Relaxed structures: VAu3

In VAu3, every V atom was replaced by Nb, Ta or W. Each began in the structure of VAu3, and the atoms and the lattice relaxed within its symmetry.

VAu3 (P4/nmm), relaxed in PBEsol (our DFT code):
{"group": "P4/nmm", "origin": 2, "cell": {"a": 3.131, "c": 13.133}, "sites": [["Au", "2c", 0.25, 0.25, 0.1661], ["Au", "2c", 0.25, 0.25, 0.434], ["Au", "2c", 0.25, 0.25, 0.6994], ["V", "2c", 0.25, 0.25, 0.9547]]}

VAu3 (P4/nmm), relaxed in AM05 (VASP):
{"group": "P4/nmm", "origin": 2, "cell": {"a": 3.134, "c": 13.049}, "sites": [["Au", "2c", 0.25, 0.25, 0.1666], ["Au", "2c", 0.25, 0.25, 0.4341], ["Au", "2c", 0.25, 0.25, 0.6992], ["V", "2c", 0.25, 0.25, 0.9543]]}

VAu3 (P4/nmm), relaxed in r2SCAN+SOC (our DFT code):
{"group": "P4/nmm", "origin": 2, "cell": {"a": 3.137, "c": 13.342}, "sites": [["Au", "2c", 0.25, 0.25, 0.1651], ["Au", "2c", 0.25, 0.25, 0.4339], ["Au", "2c", 0.25, 0.25, 0.6999], ["V", "2c", 0.25, 0.25, 0.9542]]}

VAu3 (P4/nmm), relaxed in MS0 (VASP) (doubtful: it relaxed to a cell whose proportions differ from the given one's by over 8%):
{"group": "P4/nmm", "origin": 2, "cell": {"a": 3.174, "c": 12.676}, "sites": [["Au", "2c", 0.25, 0.25, 0.1679], ["Au", "2c", 0.25, 0.25, 0.4346], ["Au", "2c", 0.25, 0.25, 0.6986], ["V", "2c", 0.25, 0.25, 0.947]]}

VAu3 (P4/nmm), relaxed in HISS (our DFT code):
{"group": "P4/nmm", "origin": 2, "cell": {"a": 3.051, "c": 14.158}, "sites": [["Au", "2c", 0.25, 0.25, 0.1633], ["Au", "2c", 0.25, 0.25, 0.4335], ["Au", "2c", 0.25, 0.25, 0.7012], ["V", "2c", 0.25, 0.25, 0.9578]]}

VAu3 (P4/nmm), relaxed in HSE06 (our DFT code):
{"group": "P4/nmm", "origin": 2, "cell": {"a": 3.069, "c": 14.056}, "sites": [["Au", "2c", 0.25, 0.25, 0.1633], ["Au", "2c", 0.25, 0.25, 0.4335], ["Au", "2c", 0.25, 0.25, 0.7011], ["V", "2c", 0.25, 0.25, 0.958]]}

NbAu3 (P4/nmm), relaxed in PBEsol (our DFT code):
{"group": "P4/nmm", "origin": 2, "cell": {"a": 3.447, "c": 11.625}, "sites": [["Au", "2c", 0.25, 0.25, 0.1873], ["Au", "2c", 0.25, 0.25, 0.4376], ["Au", "2c", 0.25, 0.25, 0.6869], ["Nb", "2c", 0.25, 0.25, 0.9369]]}

NbAu3 (P4/nmm), relaxed in AM05 (VASP):
{"group": "P4/nmm", "origin": 2, "cell": {"a": 3.444, "c": 11.626}, "sites": [["Au", "2c", 0.25, 0.25, 0.1883], ["Au", "2c", 0.25, 0.25, 0.4378], ["Au", "2c", 0.25, 0.25, 0.6864], ["Nb", "2c", 0.25, 0.25, 0.9368]]}

NbAu3 (P4/nmm), relaxed in r2SCAN+SOC (our DFT code):
{"group": "P4/nmm", "origin": 2, "cell": {"a": 3.472, "c": 11.7}, "sites": [["Au", "2c", 0.25, 0.25, 0.1874], ["Au", "2c", 0.25, 0.25, 0.4378], ["Au", "2c", 0.25, 0.25, 0.6867], ["Nb", "2c", 0.25, 0.25, 0.9362]]}

NbAu3 (P4/nmm), relaxed in MS0 (VASP):
{"group": "P4/nmm", "origin": 2, "cell": {"a": 3.448, "c": 11.543}, "sites": [["Au", "2c", 0.25, 0.25, 0.1887], ["Au", "2c", 0.25, 0.25, 0.4378], ["Au", "2c", 0.25, 0.25, 0.6856], ["Nb", "2c", 0.25, 0.25, 0.9342]]}

NbAu3 (P4/nmm), relaxed in HISS (our DFT code):
{"group": "P4/nmm", "origin": 2, "cell": {"a": 3.445, "c": 11.88}, "sites": [["Au", "2c", 0.25, 0.25, 0.1875], ["Au", "2c", 0.25, 0.25, 0.4377], ["Au", "2c", 0.25, 0.25, 0.6876], ["Nb", "2c", 0.25, 0.25, 0.94]]}

NbAu3 (P4/nmm), relaxed in HSE06 (our DFT code):
{"group": "P4/nmm", "origin": 2, "cell": {"a": 3.457, "c": 11.849}, "sites": [["Au", "2c", 0.25, 0.25, 0.1874], ["Au", "2c", 0.25, 0.25, 0.4377], ["Au", "2c", 0.25, 0.25, 0.6877], ["Nb", "2c", 0.25, 0.25, 0.9403]]}

TaAu3 (P4/nmm), relaxed in r2SCAN (our DFT code):
{"group": "P4/nmm", "origin": 2, "cell": {"a": 3.471, "c": 11.729}, "sites": [["Au", "2c", 0.25, 0.25, 0.1865], ["Au", "2c", 0.25, 0.25, 0.4378], ["Au", "2c", 0.25, 0.25, 0.6883], ["Ta", "2c", 0.25, 0.25, 0.9369]]}

TaAu3 (P4/nmm), relaxed in PBEsol (our DFT code):
{"group": "P4/nmm", "origin": 2, "cell": {"a": 3.441, "c": 11.632}, "sites": [["Au", "2c", 0.25, 0.25, 0.187], ["Au", "2c", 0.25, 0.25, 0.4377], ["Au", "2c", 0.25, 0.25, 0.6874], ["Ta", "2c", 0.25, 0.25, 0.9356]]}

TaAu3 (P4/nmm), relaxed in HSE06 (our DFT code):
{"group": "P4/nmm", "origin": 2, "cell": {"a": 3.453, "c": 11.835}, "sites": [["Au", "2c", 0.25, 0.25, 0.1862], ["Au", "2c", 0.25, 0.25, 0.4378], ["Au", "2c", 0.25, 0.25, 0.6884], ["Ta", "2c", 0.25, 0.25, 0.9376]]}

WAu3 (P4/nmm), unstable to distortion according to a learned potential, relaxed in r2SCAN (our DFT code):
{"group": "P4/nmm", "origin": 2, "cell": {"a": 3.369, "c": 12.123}, "sites": [["Au", "2c", 0.25, 0.25, 0.1839], ["Au", "2c", 0.25, 0.25, 0.4373], ["Au", "2c", 0.25, 0.25, 0.692], ["W", "2c", 0.25, 0.25, 0.9498]]}

WAu3 (P4/nmm), unstable to distortion according to a learned potential, relaxed in PBEsol (our DFT code):
{"group": "P4/nmm", "origin": 2, "cell": {"a": 3.362, "c": 11.861}, "sites": [["Au", "2c", 0.25, 0.25, 0.1852], ["Au", "2c", 0.25, 0.25, 0.4373], ["Au", "2c", 0.25, 0.25, 0.6911], ["W", "2c", 0.25, 0.25, 0.9484]]}

WAu3 (P4/nmm), unstable to distortion according to a learned potential, relaxed in HSE06 (our DFT code):
{"group": "P4/nmm", "origin": 2, "cell": {"a": 3.351, "c": 12.232}, "sites": [["Au", "2c", 0.25, 0.25, 0.1837], ["Au", "2c", 0.25, 0.25, 0.4373], ["Au", "2c", 0.25, 0.25, 0.6915], ["W", "2c", 0.25, 0.25, 0.9504]]}

NbAu3 (P4/nmm), held on the lattice of VAu3, relaxed in r2SCAN (our DFT code):
{"group": "P4/nmm", "origin": 2, "cell": {"a": 3.116, "c": 13.642}, "sites": [["Au", "2c", 0.25, 0.25, 0.1932], ["Au", "2c", 0.25, 0.25, 0.4396], ["Au", "2c", 0.25, 0.25, 0.6833], ["Nb", "2c", 0.25, 0.25, 0.9289]]}

NbAu3 (P4/nmm), held on the lattice of VAu3, relaxed in PBEsol (our DFT code):
{"group": "P4/nmm", "origin": 2, "cell": {"a": 3.131, "c": 13.134}, "sites": [["Au", "2c", 0.25, 0.25, 0.1903], ["Au", "2c", 0.25, 0.25, 0.4388], ["Au", "2c", 0.25, 0.25, 0.6857], ["Nb", "2c", 0.25, 0.25, 0.9319]]}

NbAu3 (P4/nmm), held on the lattice of VAu3, relaxed in HSE06 (our DFT code):
{"group": "P4/nmm", "origin": 2, "cell": {"a": 3.069, "c": 14.056}, "sites": [["Au", "2c", 0.25, 0.25, 0.1942], ["Au", "2c", 0.25, 0.25, 0.4395], ["Au", "2c", 0.25, 0.25, 0.6826], ["Nb", "2c", 0.25, 0.25, 0.929]]}
